Relaxed structures: ZrS2

Superlattices of ZrS2 and ZrSe2 were built with (0001) interfaces. Each has n planes of S and then n of Se, and n was varied. Each stands free: its atoms and lattice relaxed, so the two kinds of layer share one in-plane lattice. The two pure crystals are given unstrained, in the same structure.

ZrS2 (R-3m), relaxed in LDA (Quantum ESPRESSO):
{"group": "R-3m", "cell": {"a": 3.6, "c": 34.442}, "sites": [["S", "6c", 0, 0, 0.2094], ["S", "6c", 0, 0, 0.3732], ["Zr", "6c", 0, 0, 0.082]]}

ZrSeS (R-3m), 2 + 2 superlattice, relaxed in r2SCAN+rVV10 (VASP):
{"group": "R-3m", "cell": {"a": 3.736, "c": 36.489}, "sites": [["S", "6c", 0, 0, 0.2091], ["Se", "6c", 0, 0, 0.3752], ["Zr", "6c", 0, 0, 0.0862]]}

ZrSeS (R-3m), 2 + 2 superlattice, relaxed in rev-vdW-DF2 (VASP):
{"group": "R-3m", "cell": {"a": 3.715, "c": 36.242}, "sites": [["S", "6c", 0, 0, 0.2086], ["Se", "6c", 0, 0, 0.3741], ["Zr", "6c", 0, 0, 0.0861]]}

ZrSeS (R-3m), 2 + 2 superlattice, relaxed in LDA (Quantum ESPRESSO):
{"group": "R-3m", "cell": {"a": 3.654, "c": 35.261}, "sites": [["S", "6c", 0, 0, 0.2083], ["Se", "6c", 0, 0, 0.3728], ["Zr", "6c", 0, 0, 0.0856]]}

ZrSeS (R3m), 4 + 4 superlattice, relaxed in r2SCAN+rVV10 (VASP):
{"group": "R3m", "cell": {"a": 3.735, "c": 73.127}, "sites": [["S", "3a", 0, 0, 0.1031], ["S", "3a", 0, 0, 0.3146], ["S", "3a", 0, 0, 0.394], ["S", "3a", 0, 0, 0.6887], ["Se", "3a", 0, 0, 0.1859], ["Se", "3a", 0, 0, 0.6068], ["Se", "3a", 0, 0, 0.8108], ["Se", "3a", 0, 0, 0.8961], ["Zr", "3a", 0, 0, 0.0414], ["Zr", "3a", 0, 0, 0.4554], ["Zr", "3a", 0, 0, 0.541], ["Zr", "3a", 0, 0, 0.9623]]}

ZrSeS (R3m), 4 + 4 superlattice, relaxed in rev-vdW-DF2 (VASP):
{"group": "R3m", "cell": {"a": 3.713, "c": 72.673}, "sites": [["S", "3a", 0, 0, 0.1029], ["S", "3a", 0, 0, 0.315], ["S", "3a", 0, 0, 0.3944], ["S", "3a", 0, 0, 0.6883], ["Se", "3a", 0, 0, 0.1853], ["Se", "3a", 0, 0, 0.6064], ["Se", "3a", 0, 0, 0.8114], ["Se", "3a", 0, 0, 0.8964], ["Zr", "3a", 0, 0, 0.0413], ["Zr", "3a", 0, 0, 0.4554], ["Zr", "3a", 0, 0, 0.5408], ["Zr", "3a", 0, 0, 0.9624]]}

ZrSeS (R3m), 4 + 4 superlattice, relaxed in LDA (SIESTA):
{"group": "R3m", "cell": {"a": 3.66, "c": 70.56}, "sites": [["S", "3a", 0, 0, 0.3122], ["S", "3a", 0, 0, 0.6051], ["S", "3a", 0, 0, 0.6842], ["S", "3a", 0, 0, 0.8978], ["Se", "3a", 0, 0, 0.1032], ["Se", "3a", 0, 0, 0.1882], ["Se", "3a", 0, 0, 0.3938], ["Se", "3a", 0, 0, 0.8156], ["Zr", "3a", 0, 0, 0.0373], ["Zr", "3a", 0, 0, 0.4594], ["Zr", "3a", 0, 0, 0.5448], ["Zr", "3a", 0, 0, 0.9586]]}

ZrSe2 (R-3m), relaxed in r2SCAN+rVV10 (VASP):
{"group": "R-3m", "cell": {"a": 3.793, "c": 37.629}, "sites": [["Se", "6c", 0, 0, 0.2094], ["Se", "6c", 0, 0, 0.3739], ["Zr", "6c", 0, 0, 0.0823]]}

ZrSe2 (R-3m), relaxed in rev-vdW-DF2 (VASP):
{"group": "R-3m", "cell": {"a": 3.769, "c": 37.412}, "sites": [["Se", "6c", 0, 0, 0.2087], ["Se", "6c", 0, 0, 0.3728], ["Zr", "6c", 0, 0, 0.082]]}

ZrSe2 (R-3m), relaxed in LDA (SIESTA):
{"group": "R-3m", "cell": {"a": 3.723, "c": 36.367}, "sites": [["Se", "6c", 0, 0, 0.2081], ["Se", "6c", 0, 0, 0.3717], ["Zr", "6c", 0, 0, 0.0818]]}
